W3Co2Ni (P-3m1)

W3Co2Ni was built from Fe3Co2Ni (P-3m1; itself made from CoFe by substitution) by replacing Fe by W.

Method
Quantum ESPRESSO relaxed the cell in PBE, with GBRV 1.5 ultrasoft PBE pseudopotentials, cutoffs of 50 Ry for the orbitals and 400 Ry for the density, and Gaussian smearing of 0.1 eV. That geometry also served for r2SCAN (VASP). A copy was also relaxed with the machine-learned potential SevenNet-0 and LDA (VASP).

Computing times, on virtual CPUs of a shared server
Method | k-points | One run
PBE (Quantum ESPRESSO) | 12×12×8 | 2 min on 8 CPUs
LDA (VASP) | 12×12×8 | not given
r2SCAN (VASP) | 12×12×8 | not given
SevenNet-0 | n/a | under 1 s on 1 CPU
One run is the wall time to compute the 6-atom cell from scratch, at fixed geometry with those k-points, plus any analysis of its bands, orbitals and charges, which differs between methods.

The density of states is a broadened average over interpolated bands, and can be 20% or more from the value at the Fermi level itself. The properties listed below are for a state with no moment on Co or Ni.

Structure
The crystal is trigonal (P-3m1). Its primitive cell in fractional coordinates:
a, b, c = 4.22, 4.22, 5.187 Å; α, β, γ = 90°, 90°, 120°
W 0 0 0
W 0.3333 0.6667 0.7699
W 0.6667 0.3333 0.2301
Co 0.3333 0.6667 0.2733
Co 0.6667 0.3333 0.7267
Ni 0 0 0.5

Properties
Property | Method and value
Formation energy (eV/atom) | PBE gives 0.100, SevenNet-0 gives 0.011
Volume per atom (Å³) | PBE gives 13.33, SevenNet-0 gives 13.28, LDA gives 12.67
Density of states at E_F (states/eV per atom) | PBE gives 0.95, r2SCAN gives 0.87, LDA gives 0.88

It has no band gap in PBE, and the states at the Fermi level are mainly Co d and W d.

Stability
At 0 K, SevenNet-0 finds it unstable against strain. In PBE it is unstable against its elements.